Relaxed structures from a DFT study of P on In's site in In2O3 (Ia-3)

They can include metastable forms and reference structures, such as a clean host or a free molecule. Learned potentials proposed many of the starting structures, and made any amorphous part.

A periodic cell (In31O48P, charge +2), relaxed in r2SCAN:
80
Lattice="0 0 -10.1568 0 10.1568 0 10.1568 0 0" pbc="T T T"
In 7.655 2.149 -10.125
In 2.522 2.876 -10.101
O 8.989 8.988 -9.493
O 3.699 1.363 -9.212
O 6.539 3.731 -9.189
O 1.416 6.503 -9.202
O 9.491 1.166 -8.989
O 1.167 9.491 -8.994
O 0.946 3.7 -8.796
O 8.806 6.155 -8.765
O 6.049 6.545 -8.843
O 4.001 8.762 -8.81
O 6.502 0.957 -8.741
O 3.731 4.123 -8.719
In 5.106 2.566 -7.953
In 0.032 7.655 -8.01
In 8.007 10.122 -7.659
In 2.876 0.058 -7.635
In 2.205 5.107 -7.594
In 7.282 5.112 -7.626
In 0.057 2.523 -7.284
In 5.043 7.623 -7.286
O 1.363 0.946 -6.46
O 8.839 4.106 -6.548
O 3.731 6.065 -6.489
O 9.198 8.738 -6.505
O 6.424 9.186 -6.542
O 4.123 1.44 -6.426
O 6.064 3.67 -6.427
O 0.969 6.54 -6.428
O 8.762 1.349 -6.157
O 6.485 6.424 -6.068
O 3.611 8.84 -6.053
O 1.439 3.732 -6.036
In 5.077 0 -5.081
In 10.156 0 -5.081
In 2.564 2.206 -5.052
In 7.622 2.873 -5.115
In 5.077 5.078 -5.081
In 10.155 5.078 -5.082
In 7.589 7.949 -5.11
In 2.532 7.283 -5.047
O 6.544 1.316 -4.108
O 3.669 3.732 -4.094
O 8.716 6.424 -4.126
O 1.393 8.807 -4.004
O 0.956 1.418 -3.657
O 9.185 3.616 -3.734
O 6.423 4.091 -3.673
O 4.09 6.486 -3.735
O 6.032 8.717 -3.735
O 8.793 9.209 -3.702
O 3.731 0.97 -3.619
O 1.315 6.05 -3.615
In 5.112 2.533 -2.876
In 10.098 7.632 -2.879
In 7.949 5.05 -2.569
In 2.147 0.034 -2.503
In 2.873 5.043 -2.536
In 7.279 10.098 -2.526
In 10.121 2.5 -2.151
In 5.049 7.59 -2.209
O 6.154 1.394 -1.352
O 1.348 4.002 -1.397
O 6.423 6.033 -1.442
O 9.209 6.457 -1.366
O 3.653 9.199 -1.421
O 4.104 3.611 -1.319
O 8.988 0.666 -1.168
O 0.664 8.992 -1.17
O 8.737 3.655 -0.96
O 3.615 6.424 -0.973
O 6.456 8.793 -0.949
O 1.165 1.168 -0.668
In 7.631 7.28 -0.061
P -0.001 0 0
In 5.077 0 -0.003
In -0.001 5.078 -0.003
In 5.077 5.078 -0.002
In 2.499 8.008 -0.037

A periodic cell (In31O48P, charge +2), relaxed in r2SCAN:
80
Lattice="0 0 -10.1568 0 10.1568 0 10.1568 0 0" pbc="T T T"
In 2.481 2.879 -10.123
In 5.135 10.03 -10.139
O 6.481 3.693 -9.156
O 1.423 6.487 -9.176
O 8.808 8.813 -9.184
O 4.223 8.531 -9.031
O 6.088 6.433 -8.856
O 9.165 1.42 -8.832
O 0.951 3.7 -8.823
O 6.333 0.957 -8.717
O 3.72 3.965 -8.704
O 8.826 6.042 -8.741
O 3.199 0.943 -8.615
O 1.472 9.299 -8.522
In 10.118 7.574 -7.927
In 5.104 2.534 -7.841
P 2.448 0.007 -7.622
In 7.954 0.006 -7.623
In 2.207 5.084 -7.622
In 7.285 5.084 -7.623
In 5.103 7.635 -7.407
In 10.118 2.593 -7.318
O 1.472 0.867 -6.719
O 3.211 9.231 -6.635
O 8.825 4.126 -6.506
O 3.72 6.204 -6.541
O 6.334 9.21 -6.531
O 6.087 3.734 -6.389
O 0.951 6.467 -6.421
O 9.164 8.747 -6.415
O 4.219 1.634 -6.223
O 8.809 1.355 -6.062
O 1.423 3.68 -6.068
O 6.482 6.474 -6.089
In 5.129 0.134 -5.111
In 7.638 2.918 -5.065
In 5.099 5.146 -5.066
In 10.153 5.066 -5.063
In 2.481 7.283 -5.118
In 7.585 7.961 -5.069
In 10.135 10.145 -5.052
In 2.602 2.255 -5.043
O 6.571 1.381 -4.075
O 3.672 3.814 -4.071
O 8.722 6.425 -4.119
O 1.465 8.831 -4.14
O 0.999 1.418 -3.797
O 4.078 6.595 -3.807
O 6.004 8.789 -3.794
O 9.2 3.656 -3.739
O 1.328 6.059 -3.659
O 3.767 0.985 -3.637
O 6.413 4.131 -3.639
O 8.824 9.174 -3.642
In 5.101 2.56 -2.853
In 0.004 7.616 -2.874
In 2.242 0.005 -2.545
In 7.278 0.006 -2.547
In 2.865 5.082 -2.544
In 7.964 5.084 -2.545
In 0.005 2.55 -2.216
In 5.101 7.607 -2.235
O 3.768 9.182 -1.455
O 8.824 0.992 -1.448
O 1.328 4.106 -1.428
O 6.414 6.035 -1.45
O 9.201 6.511 -1.35
O 6.006 1.376 -1.298
O 4.076 3.57 -1.281
O 0.999 8.748 -1.293
O 1.464 1.334 -0.95
O 8.722 3.743 -0.972
O 3.672 6.353 -1.02
O 6.575 8.785 -1.018
In 10.135 0.021 -0.037
In 7.586 2.207 -0.022
In 5.098 5.021 -0.023
In 10.154 5.1 -0.026
In 7.638 7.249 -0.024
In 2.602 7.912 -0.047

A periodic cell (In63O96P, charge +2), relaxed in r2SCAN:
160
Lattice="-10.1568 -10.1568 0 -10.1568 0 -10.1568 0 -10.1568 -10.1568" pbc="T T T"
O -11.497 -11.51 -19.343
O -14.291 -13.829 -18.986
O -16.602 -16.4 -18.881
In -13.04 -15.23 -17.774
In -12.342 -10.157 -17.776
P -7.714 -10.157 -17.776
In -10.2 -7.567 -17.457
In -15.244 -12.698 -17.438
O -8.684 -9.295 -16.87
O -16.579 -14.302 -16.689
O -13.88 -11.119 -16.669
O -14.211 -16.6 -16.557
O -11.103 -11.566 -16.575
O -16.083 -18.657 -16.335
O -18.92 -16.646 -16.211
O -13.818 -13.871 -16.218
O -11.497 -8.802 -16.209
In -15.196 -20.187 -15.241
In -12.685 -17.412 -15.226
In -15.226 -15.218 -15.224
In -17.786 -13.041 -15.239
In -12.702 -12.355 -15.236
In -10.162 -10.172 -15.214
In -7.571 -7.913 -15.183
O -11.584 -13.895 -14.272
O -8.669 -11.475 -14.312
O -13.798 -8.814 -14.267
O -13.763 -18.943 -14.218
O -16.652 -16.536 -14.216
O -9.167 -8.735 -13.966
O -11.124 -16.661 -13.893
O -16.217 -13.789 -13.925
O -14.261 -11.57 -13.914
O -11.133 -6.515 -13.898
O -13.897 -16.193 -13.798
O -18.99 -14.262 -13.807
O -8.831 -14.26 -13.81
O -11.478 -11.135 -13.808
O -6.404 -9.202 -13.76
In -15.217 -17.756 -13.009
In -10.162 -12.704 -13.037
In -17.448 -15.236 -12.697
In -12.353 -15.236 -12.696
In -13.043 -10.161 -12.709
In -7.945 -10.159 -12.675
In -2.887 -10.153 -12.682
In -12.369 -5.08 -12.694
In -10.16 -17.766 -12.356
In -15.217 -12.716 -12.386
In -5.091 -12.694 -12.352
In -10.168 -7.621 -12.365
O -11.479 -19.333 -11.586
O -8.831 -16.211 -11.582
O -13.897 -14.278 -11.594
O -6.42 -11.151 -11.558
O -16.558 -11.113 -11.632
O -11.522 -9.176 -11.595
O -8.833 -6.051 -11.586
O -11.123 -13.812 -11.5
O -9.191 -11.576 -11.516
O -14.33 -8.771 -11.462
O -4.106 -8.743 -11.478
O -6.061 -6.527 -11.468
O -11.132 -3.644 -11.494
O -19.323 -11.577 -11.428
O -16.653 -13.935 -11.178
O -13.761 -11.529 -11.175
O -11.584 -16.577 -11.12
O -6.51 -13.932 -11.124
O -3.642 -11.5 -11.125
O -8.76 -8.815 -11.145
O -11.609 -6.415 -11.129
In -15.228 -15.253 -10.169
In -10.162 -15.215 -10.163
In -12.685 -13.06 -10.166
In -17.728 -12.401 -10.21
In -15.193 -10.286 -10.15
In -10.189 -10.16 -10.162
In -12.74 -7.955 -10.17
In -2.547 -7.958 -10.158
In -7.63 -7.275 -10.153
In -15.243 -5.123 -10.158
In -10.169 -5.08 -10.168
In -12.707 -2.888 -10.162
In -7.68 -17.435 -10.136
In -7.622 -12.365 -10.149
In -5.083 -10.159 -10.143
O -8.709 -13.907 -9.172
O -11.62 -11.489 -9.176
O -6.515 -8.809 -9.184
O -13.843 -6.446 -9.162
O -3.66 -6.442 -9.175
O -8.761 -3.668 -9.18
O -16.086 -11.811 -9.055
O -9.212 -16.638 -8.817
O -14.214 -13.868 -8.835
O -6.06 -11.579 -8.81
O -11.195 -8.731 -8.822
O -0.947 -8.749 -8.819
O -9.195 -6.485 -8.822
O -11.476 -14.265 -8.719
O -8.845 -11.129 -8.736
O -14.023 -9.197 -8.719
O -3.724 -9.195 -8.725
O -6.421 -6.014 -8.704
O -11.521 -4.118 -8.744
O -17.103 -9.227 -8.593
O -8.684 -0.863 -8.525
In -5.086 -7.617 -7.956
In -10.172 -12.695 -7.943
In -10.198 -2.587 -7.937
In -15.223 -7.636 -7.833
In -7.963 -15.259 -7.611
In -12.402 -10.159 -7.617
In -7.297 -10.157 -7.619
In -7.962 -5.057 -7.624
In -2.886 -5.082 -7.618
In -5.071 -2.521 -7.401
In -10.171 -7.622 -7.293
O -6.946 -0.93 -6.646
O -14.026 -11.118 -6.516
O -8.845 -9.187 -6.499
O -11.475 -6.051 -6.516
O -1.367 -6.038 -6.491
O -6.447 -3.915 -6.512
O -9.197 -13.83 -6.412
O -11.197 -11.586 -6.413
O -6.061 -8.737 -6.427
O -4.135 -6.485 -6.407
O -9.213 -3.677 -6.419
O -6.516 -11.507 -6.053
O -11.621 -8.828 -6.059
O -8.71 -6.408 -6.062
O -3.689 -3.711 -6.071
In -12.743 -12.36 -5.063
In -10.189 -10.155 -5.073
In -5.082 -10.156 -5.095
In -7.621 -7.951 -5.087
In -2.551 -7.27 -5.075
In -10.162 -5.101 -5.073
In -0.015 -5.077 -5.065
In -5.087 -5.036 -5.076
In -7.682 -2.881 -5.1
O -8.759 -11.5 -4.091
O -6.51 -6.384 -4.112
O -1.453 -3.743 -4.104
O -6.083 -3.598 -3.767
O -4.174 -1.387 -3.771
O -6.418 -9.165 -3.678
O -9.19 -8.738 -3.72
O -11.523 -11.138 -3.641
O -3.76 -6.043 -3.648
In -10.169 -12.692 -2.869
In -5.089 -7.621 -2.883
In -7.944 -10.157 -2.562
In -7.287 -5.08 -2.541
O -3.76 -4.115 -1.429
O -6.082 -6.561 -1.312
O -8.67 -8.838 -0.927
In -10.163 -10.14 -0.025

A periodic cell (In31O48P, charge +2), relaxed in HSE06:
80
Lattice="0 0 -10.1568 0 10.1568 0 10.1568 0 0" pbc="T T T"
In 2.468 2.9 -10.14
In 5.154 10.017 -10.147
O 6.475 3.69 -9.157
O 1.42 6.489 -9.174
O 8.81 8.814 -9.18
O 4.255 8.505 -9.054
O 6.094 6.421 -8.851
O 9.155 1.416 -8.828
O 0.947 3.708 -8.824
O 6.331 0.96 -8.721
O 3.709 3.958 -8.71
O 8.825 6.048 -8.742
O 3.195 0.938 -8.598
O 1.459 9.298 -8.528
In 10.119 7.576 -7.928
In 5.104 2.539 -7.838
P 2.428 0.007 -7.623
In 7.952 0.005 -7.624
In 2.2 5.083 -7.623
In 7.285 5.084 -7.623
In 5.102 7.63 -7.409
In 10.118 2.592 -7.318
O 1.459 0.869 -6.715
O 3.201 9.236 -6.65
O 8.824 4.119 -6.504
O 3.708 6.21 -6.536
O 6.331 9.206 -6.527
O 6.095 3.746 -6.394
O 0.947 6.458 -6.422
O 9.156 8.751 -6.418
O 4.254 1.663 -6.195
O 8.81 1.353 -6.067
O 1.419 3.678 -6.073
O 6.474 6.477 -6.089
In 5.152 0.15 -5.103
In 7.635 2.919 -5.069
In 5.099 5.144 -5.064
In 10.146 5.064 -5.066
In 2.467 7.263 -5.103
In 7.587 7.959 -5.072
In 10.135 10.144 -5.051
In 2.61 2.259 -5.044
O 6.579 1.385 -4.067
O 3.673 3.815 -4.063
O 8.724 6.426 -4.112
O 1.461 8.824 -4.137
O 1.007 1.413 -3.795
O 4.077 6.59 -3.807
O 6.019 8.795 -3.791
O 9.196 3.657 -3.739
O 1.324 6.058 -3.659
O 3.769 0.987 -3.636
O 6.412 4.124 -3.643
O 8.829 9.172 -3.648
In 5.098 2.555 -2.852
In 0.001 7.618 -2.872
In 2.243 0.005 -2.545
In 7.289 0.005 -2.546
In 2.865 5.082 -2.544
In 7.96 5.083 -2.544
In 0.001 2.548 -2.218
In 5.098 7.611 -2.239
O 3.769 9.18 -1.456
O 8.829 0.995 -1.442
O 1.324 4.107 -1.429
O 6.412 6.042 -1.446
O 9.196 6.509 -1.35
O 6.02 1.372 -1.3
O 4.078 3.574 -1.282
O 1.007 8.754 -1.295
O 1.461 1.341 -0.953
O 8.724 3.741 -0.976
O 3.673 6.352 -1.027
O 6.579 8.781 -1.025
In 10.135 0.023 -0.04
In 7.587 2.208 -0.018
In 5.099 5.022 -0.025
In 10.147 5.103 -0.024
In 7.635 7.247 -0.02
In 2.611 7.909 -0.046

A periodic cell (In31O48P, charge +1, net moment 1 μB), relaxed in HSE06:
80
Lattice="0 0 -10.1568 0 10.1568 0 10.1568 0 0" pbc="T T T"
In 2.476 2.895 -10.139
In 5.147 10.022 -10.143
O 6.479 3.696 -9.16
O 1.421 6.489 -9.171
O 8.813 8.815 -9.178
O 4.249 8.504 -9.057
O 9.155 1.417 -8.829
O 0.949 3.705 -8.826
O 6.096 6.426 -8.85
O 6.328 0.964 -8.722
O 3.714 3.958 -8.707
O 8.825 6.045 -8.744
O 3.187 0.93 -8.594
O 1.456 9.294 -8.526
In 10.117 7.572 -7.927
In 5.102 2.535 -7.838
P 2.418 0.006 -7.625
In 7.945 0.005 -7.623
In 2.206 5.083 -7.623
In 7.285 5.084 -7.623
In 5.101 7.634 -7.408
In 10.117 2.594 -7.319
O 1.455 0.871 -6.722
O 3.192 9.242 -6.658
O 8.825 4.121 -6.504
O 3.714 6.213 -6.537
O 6.328 9.204 -6.524
O 6.096 3.742 -6.396
O 0.949 6.46 -6.42
O 9.155 8.749 -6.418
O 4.249 1.665 -6.19
O 8.814 1.352 -6.067
O 1.421 3.679 -6.073
O 6.479 6.472 -6.088
In 5.145 0.144 -5.104
In 7.634 2.912 -5.073
In 5.097 5.14 -5.068
In 10.151 5.065 -5.065
In 2.476 7.271 -5.105
In 7.587 7.958 -5.071
In 2.607 2.26 -5.043
In 10.134 10.145 -5.048
O 6.579 1.379 -4.069
O 3.671 3.816 -4.062
O 8.725 6.424 -4.112
O 1.461 8.825 -4.137
O 1.006 1.416 -3.797
O 4.083 6.586 -3.803
O 6.021 8.789 -3.787
O 9.195 3.657 -3.743
O 1.327 6.061 -3.659
O 3.768 0.986 -3.633
O 6.415 4.124 -3.644
O 8.83 9.172 -3.643
In 5.098 2.554 -2.855
In 0.004 7.619 -2.87
In 2.242 0.005 -2.545
In 7.289 0.005 -2.545
In 2.866 5.083 -2.544
In 7.961 5.083 -2.545
In 0.004 2.548 -2.22
In 5.099 7.612 -2.235
O 3.768 9.179 -1.458
O 8.829 0.996 -1.446
O 1.327 4.107 -1.428
O 6.415 6.041 -1.445
O 6.02 1.375 -1.302
O 4.082 3.578 -1.285
O 9.195 6.512 -1.347
O 1.007 8.752 -1.292
O 1.46 1.341 -0.954
O 8.725 3.743 -0.979
O 3.672 6.351 -1.025
O 6.58 8.787 -1.02
In 10.133 0.022 -0.043
In 7.587 2.209 -0.019
In 5.097 5.027 -0.021
In 10.151 5.101 -0.025
In 7.634 7.254 -0.017
In 2.607 7.907 -0.047

A periodic cell (In31O48P, charge +2), relaxed in DD-RSH-CAM:
80
Lattice="0 0 -10.1568 0 10.1568 0 10.1568 0 0" pbc="T T T"
In 5.169 10.003 -10.153
In 2.454 2.921 -10.149
O 6.468 3.688 -9.156
O 1.414 6.497 -9.174
O 8.822 8.812 -9.181
O 4.268 8.499 -9.061
O 9.151 1.415 -8.826
O 0.941 3.72 -8.821
O 6.098 6.416 -8.848
O 6.336 0.959 -8.726
O 3.7 3.955 -8.717
O 8.819 6.054 -8.746
O 3.188 0.929 -8.583
O 1.468 9.307 -8.524
In 10.118 7.575 -7.928
In 5.104 2.543 -7.836
P 2.423 0.008 -7.623
In 7.96 0.005 -7.624
In 2.192 5.084 -7.623
In 7.283 5.084 -7.623
In 5.102 7.626 -7.411
In 10.117 2.593 -7.318
O 1.468 0.861 -6.719
O 3.195 9.245 -6.666
O 8.819 4.114 -6.5
O 3.699 6.213 -6.53
O 6.336 9.207 -6.522
O 6.098 3.751 -6.397
O 0.941 6.446 -6.425
O 9.152 8.752 -6.421
O 4.267 1.67 -6.188
O 8.821 1.355 -6.066
O 1.413 3.671 -6.073
O 6.468 6.479 -6.09
In 5.167 0.164 -5.097
In 7.637 2.923 -5.066
In 5.101 5.143 -5.063
In 10.139 5.061 -5.066
In 2.453 7.241 -5.094
In 7.584 7.958 -5.073
In 2.618 2.256 -5.046
In 10.135 10.136 -5.049
O 6.578 1.394 -4.059
O 3.677 3.811 -4.058
O 8.727 6.429 -4.109
O 1.451 8.809 -4.131
O 1.011 1.402 -3.794
O 4.075 6.577 -3.803
O 6.029 8.802 -3.785
O 9.191 3.664 -3.735
O 1.32 6.05 -3.661
O 8.826 9.169 -3.655
O 3.77 0.993 -3.638
O 6.416 4.123 -3.648
In 10.154 7.615 -2.87
In 5.098 2.558 -2.846
In 2.247 0.005 -2.545
In 7.293 0.005 -2.546
In 2.867 5.082 -2.544
In 7.958 5.083 -2.544
In 10.154 2.551 -2.22
In 5.098 7.608 -2.245
O 3.77 9.174 -1.455
O 8.826 0.998 -1.435
O 1.32 4.114 -1.426
O 6.416 6.043 -1.441
O 9.191 6.502 -1.355
O 6.03 1.365 -1.305
O 4.076 3.588 -1.285
O 1.012 8.764 -1.295
O 1.451 1.356 -0.959
O 8.727 3.738 -0.979
O 3.678 6.356 -1.031
O 6.578 8.772 -1.032
In 10.135 0.03 -0.042
In 7.585 2.209 -0.017
In 5.101 5.024 -0.027
In 10.14 5.106 -0.024
In 7.637 7.243 -0.024
In 2.618 7.911 -0.044

A periodic cell (In31O48P, charge +1, net moment 1 μB), relaxed in DD-RSH-CAM:
80
Lattice="0 0 -10.1568 0 10.1568 0 10.1568 0 0" pbc="T T T"
In 2.464 2.914 -10.147
In 5.16 10.009 -10.149
O 6.471 3.692 -9.159
O 1.415 6.496 -9.17
O 8.824 8.814 -9.177
O 4.262 8.497 -9.065
O 9.152 1.413 -8.824
O 0.945 3.716 -8.823
O 6.1 6.419 -8.846
O 6.332 0.965 -8.73
O 3.706 3.954 -8.714
O 8.82 6.049 -8.75
O 3.182 0.923 -8.576
O 1.465 9.302 -8.522
In 10.116 7.571 -7.928
In 5.102 2.538 -7.835
P 2.412 0.006 -7.625
In 7.948 0.005 -7.623
In 2.201 5.084 -7.623
In 7.283 5.084 -7.623
In 5.101 7.631 -7.412
In 10.115 2.595 -7.318
O 1.463 0.864 -6.725
O 3.188 9.25 -6.676
O 8.819 4.117 -6.499
O 3.706 6.217 -6.53
O 6.332 9.203 -6.516
O 6.1 3.749 -6.4
O 0.945 6.448 -6.424
O 9.152 8.753 -6.422
O 4.261 1.673 -6.183
O 8.824 1.353 -6.068
O 1.415 3.672 -6.075
O 6.472 6.475 -6.089
In 5.158 0.157 -5.099
In 7.634 2.914 -5.072
In 5.098 5.137 -5.068
In 10.145 5.063 -5.066
In 2.464 7.25 -5.097
In 7.587 7.959 -5.073
In 2.613 2.258 -5.044
In 10.134 10.139 -5.045
O 6.578 1.387 -4.063
O 3.675 3.811 -4.058
O 8.729 6.428 -4.109
O 1.451 8.811 -4.133
O 1.011 1.406 -3.796
O 4.082 6.573 -3.797
O 6.029 8.794 -3.783
O 9.191 3.663 -3.739
O 1.326 6.055 -3.662
O 3.766 0.989 -3.635
O 6.42 4.123 -3.65
O 8.827 9.169 -3.65
In 5.097 2.554 -2.854
In 0.001 7.618 -2.869
In 2.242 0.005 -2.545
In 7.292 0.005 -2.545
In 2.869 5.083 -2.544
In 7.959 5.083 -2.545
In 0.001 2.549 -2.221
In 5.098 7.611 -2.236
O 3.767 9.175 -1.457
O 8.825 0.999 -1.439
O 1.326 4.113 -1.425
O 6.419 6.042 -1.44
O 9.191 6.506 -1.351
O 6.028 1.369 -1.307
O 4.081 3.59 -1.29
O 1.011 8.761 -1.293
O 1.451 1.355 -0.958
O 8.729 3.739 -0.982
O 3.676 6.355 -1.029
O 6.58 8.779 -1.026
In 10.133 0.028 -0.045
In 7.587 2.208 -0.017
In 5.097 5.03 -0.021
In 10.146 5.104 -0.024
In 7.635 7.252 -0.018
In 2.614 7.909 -0.045

A periodic cell (In31O48P, charge +2), relaxed in r2SCAN:
80
Lattice="0 0 -10.1568 0 10.1568 0 10.1568 0 0" pbc="T T T"
In 2.483 2.883 -10.13
In 5.136 10.031 -10.142
O 6.477 3.687 -9.159
O 1.425 6.49 -9.173
O 8.801 8.815 -9.178
O 4.249 8.5 -9.059
O 6.092 6.423 -8.851
O 9.161 1.418 -8.829
O 0.951 3.699 -8.824
O 6.327 0.959 -8.721
O 3.718 3.961 -8.704
O 8.829 6.043 -8.742
O 3.193 0.938 -8.588
O 1.456 9.301 -8.529
In 10.119 7.577 -7.927
In 5.102 2.531 -7.841
P 2.424 0.007 -7.622
In 7.942 0.005 -7.623
In 2.206 5.084 -7.623
In 7.288 5.084 -7.623
In 5.101 7.637 -7.406
In 10.119 2.59 -7.318
O 1.456 0.867 -6.714
O 3.198 9.234 -6.658
O 8.828 4.124 -6.505
O 3.718 6.207 -6.542
O 6.328 9.208 -6.526
O 6.092 3.745 -6.395
O 0.952 6.466 -6.422
O 9.161 8.75 -6.417
O 4.248 1.667 -6.19
O 8.802 1.352 -6.068
O 1.426 3.677 -6.073
O 6.477 6.48 -6.087
In 5.133 0.134 -5.106
In 7.633 2.915 -5.073
In 5.099 5.144 -5.068
In 10.155 5.065 -5.065
In 2.483 7.282 -5.114
In 7.589 7.959 -5.069
In 10.133 10.149 -5.054
In 2.6 2.258 -5.039
O 6.579 1.376 -4.074
O 3.67 3.817 -4.07
O 8.724 6.423 -4.117
O 1.465 8.834 -4.144
O 1.001 1.417 -3.794
O 4.082 6.598 -3.805
O 6.007 8.788 -3.791
O 9.201 3.651 -3.742
O 1.333 6.062 -3.661
O 3.764 0.98 -3.633
O 6.412 4.129 -3.642
O 8.829 9.175 -3.641
In 5.101 2.556 -2.861
In 0.005 7.619 -2.876
In 2.236 0.005 -2.545
In 7.284 0.006 -2.546
In 2.867 5.083 -2.544
In 7.965 5.084 -2.545
In 0.005 2.548 -2.214
In 5.101 7.611 -2.228
O 3.764 9.186 -1.458
O 8.83 0.991 -1.449
O 1.333 4.103 -1.427
O 6.413 6.038 -1.448
O 6.008 1.378 -1.299
O 4.081 3.568 -1.284
O 9.202 6.516 -1.348
O 1 8.749 -1.296
O 8.724 3.744 -0.973
O 3.67 6.35 -1.021
O 6.581 8.79 -1.017
O 1.465 1.331 -0.946
In 2.6 7.909 -0.051
In 10.133 0.017 -0.035
In 7.589 2.208 -0.022
In 5.099 5.023 -0.022
In 10.155 5.101 -0.025
In 7.633 7.252 -0.017
